Relaxed structures: ScGaAl

Films of ScGaAl were cut with (001), (010) or (100) faces. Each has the bulk's composition, and bare surfaces. Indices refer to the conventional cell of the ordered crystal (Pnma). The in-plane lattice was held at the bulk's, and all atoms relaxed.

ScGaAl (Pnma), relaxed in PBEsol:
{"group": "Pnma", "cell": {"a": 6.598, "b": 4.053, "c": 7.93}, "sites": [["Al", "4c", 0.1668, 0.25, 0.4292], ["Ga", "4c", 0.232, 0.75, 0.6122], ["Sc", "4c", 0.0157, 0.25, 0.8163]]}

The (001) surface of ScGaAl (Pnma), 7.9 Å film, relaxed in r2SCAN:
12
Lattice="6.6661 0 0 0 4.0628 0 0 0 19.8795" pbc="T T F"
Sc 0.078 1.016 6.62
Ga 4.885 3.047 6.997
Al 2.281 3.047 7.349
Al 4.403 1.016 8.458
Ga 1.783 1.016 8.891
Sc 6.569 3.047 9.455
Sc 3.235 3.047 10.425
Ga 5.116 1.016 10.988
Al 1.07 1.016 11.421
Al 5.614 3.047 12.531
Ga 1.552 3.047 12.882
Sc 3.411 1.016 13.26

The (001) surface of ScGaAl (Pnma), 7.9 Å film, relaxed in PBEsol:
12
Lattice="6.5999 0 0 0 4.0517 0 0 0 19.8795" pbc="T T F"
Sc 0.086 1.013 6.634
Ga 4.845 3.039 6.978
Al 2.244 3.039 7.361
Al 4.368 1.013 8.46
Ga 1.761 1.013 8.905
Sc 6.496 3.039 9.447
Sc 3.196 3.039 10.433
Ga 5.061 1.013 10.975
Al 1.068 1.013 11.42
Al 5.544 3.039 12.518
Ga 1.545 3.039 12.902
Sc 3.386 1.013 13.246

The (010) surface of ScGaAl (Pnma), 8.1 Å film, relaxed in r2SCAN:
24
Lattice="7.9618 0 0 0 6.6661 0 0 0 19.0913" pbc="T T F"
Al 3.475 1.07 6.406
Ga 0.679 1.813 6.358
Al 0.506 4.403 6.406
Ga 3.302 5.147 6.358
Sc 6.369 0.061 6.582
Sc 5.574 3.394 6.582
Sc 2.5 3.248 8.383
Sc 1.481 6.581 8.383
Ga 4.891 1.565 8.561
Al 7.427 2.268 8.559
Ga 7.052 4.898 8.561
Al 4.516 5.601 8.559
Al 3.446 1.065 10.532
Ga 0.91 1.769 10.53
Al 0.535 4.398 10.532
Ga 3.071 5.102 10.53
Sc 6.481 0.085 10.708
Sc 5.462 3.418 10.708
Sc 2.388 3.272 12.51
Sc 1.593 6.605 12.51
Ga 4.66 1.52 12.734
Al 7.456 2.263 12.685
Ga 7.282 4.853 12.734
Al 4.487 5.596 12.685

The (010) surface of ScGaAl (Pnma), 8.1 Å film, relaxed in PBEsol:
24
Lattice="7.9306 0 0 0 6.5999 0 0 0 19.0913" pbc="T T F"
Ga 0.642 1.804 6.347
Ga 3.324 5.104 6.347
Al 3.429 1.133 6.377
Al 0.536 4.433 6.377
Sc 6.291 0.054 6.574
Sc 5.605 3.354 6.574
Sc 2.464 3.234 8.388
Sc 1.501 6.534 8.388
Ga 4.839 1.54 8.544
Ga 7.057 4.84 8.544
Al 7.367 2.187 8.567
Al 4.529 5.487 8.567
Al 3.402 1.113 10.524
Ga 0.873 1.76 10.547
Al 0.564 4.413 10.524
Ga 3.092 5.06 10.547
Sc 6.429 0.066 10.703
Sc 5.467 3.366 10.703
Sc 2.326 3.246 12.517
Sc 1.64 6.546 12.517
Ga 4.607 1.496 12.745
Al 7.394 2.167 12.715
Ga 7.289 4.796 12.745
Al 4.502 5.467 12.715

The (100) surface of ScGaAl (Pnma), 9.9 Å film, relaxed in r2SCAN:
18
Lattice="4.0628 0 0 0 7.9618 0 0 0 22.694" pbc="T T F"
Sc 1.016 6.442 6.654
Al 1.016 3.487 7.608
Ga 3.047 4.935 7.62
Ga 1.016 0.9 7.95
Al 3.047 7.435 8.671
Sc 3.047 2.549 9.514
Sc 1.016 5.406 9.846
Al 1.016 0.508 10.654
Ga 3.047 6.998 11.255
Ga 1.016 3.017 11.439
Al 3.047 4.489 12.04
Sc 3.047 1.425 12.848
Sc 1.016 6.53 13.18
Al 1.016 3.454 14.023
Ga 3.047 4.881 14.744
Ga 1.016 0.954 15.074
Al 3.047 7.468 15.086
Sc 3.047 2.462 16.04

The (100) surface of ScGaAl (Pnma), 9.9 Å film, relaxed in PBEsol:
18
Lattice="4.0517 0 0 0 7.9306 0 0 0 22.694" pbc="T T F"
Sc 1.013 6.405 6.697
Al 1.013 3.467 7.658
Ga 3.039 4.919 7.69
Ga 1.013 0.892 7.967
Al 3.039 7.4 8.684
Sc 3.039 2.536 9.533
Sc 1.013 5.396 9.863
Al 1.013 0.516 10.67
Ga 3.039 6.979 11.269
Ga 1.013 3.014 11.425
Al 3.039 4.481 12.024
Sc 3.039 1.43 12.831
Sc 1.013 6.502 13.161
Al 1.013 3.434 14.01
Ga 3.039 4.857 14.727
Ga 1.013 0.954 15.004
Al 3.039 7.432 15.035
Sc 3.039 2.44 15.997
